Cubic Sc3PbSe4 from first principles

This crystal was derived from ScSe (Fm-3m) by replacing 25% of the Sc by Pb in an ordered pattern.

Structure relaxed by PBEsol in the program VASP. Relaxed separately: the machine-learned potential PET-OMAD-S and PBE (GPAW).

Computing times, on virtual CPUs of a shared server
Method | k-points | One run
PBEsol (VASP) | 7×7×7 | not given
PBE (GPAW) | 7×7×7 | 1.9 min on 2 CPUs
LAK (VASP) | 7×7×7 | not given
PET-OMAD-S | n/a | under 1 s on 1 CPU
One run is the wall time to compute the 8-atom cell from scratch, at fixed geometry with those k-points, plus any analysis of its bands, orbitals and charges, which differs between methods.

The density of states is a broadened average over interpolated bands, and can be 20% or more from the value at the Fermi level itself.

data_Sc3PbSe4
_symmetry_space_group_name_H-M 'Pm-3m'
_symmetry_Int_Tables_number 221
_cell_length_a 5.606
_cell_length_b 5.606
_cell_length_c 5.606
_cell_angle_alpha 90
_cell_angle_beta 90
_cell_angle_gamma 90
loop_
_atom_site_label
_atom_site_fract_x
_atom_site_fract_y
_atom_site_fract_z
Pb1 0 0 0
Sc1 0 0.5 0.5
Se1 0.5 0.5 0.5
Se2 0 0 0.5

Property | PBEsol | PET-OMAD-S | PBE
Formation energy (eV/atom) | −1.219 | −1.237 | −1.173
Volume per atom (Å³) | 22.02 | 22.02 | 22.97
Bulk modulus (GPa) | 77 | 75 | 69
Density of states within 0.4 eV of E_F (states/eV per atom) | 0.61 | n/a | 0.67
Shear modulus (GPa) | 37 | 31 | 33
Debye temperature from elasticity (K) | 289 | 264 | 277

It has no band gap in PBEsol, and the states at the Fermi level are mainly Sc d.

At 0 K, PET-OMAD-S finds a vibration that is very soft or unstable. Its PBEsol energy of mixing from ScSe and PbSe in the Fm-3m structure is +169 meV/atom.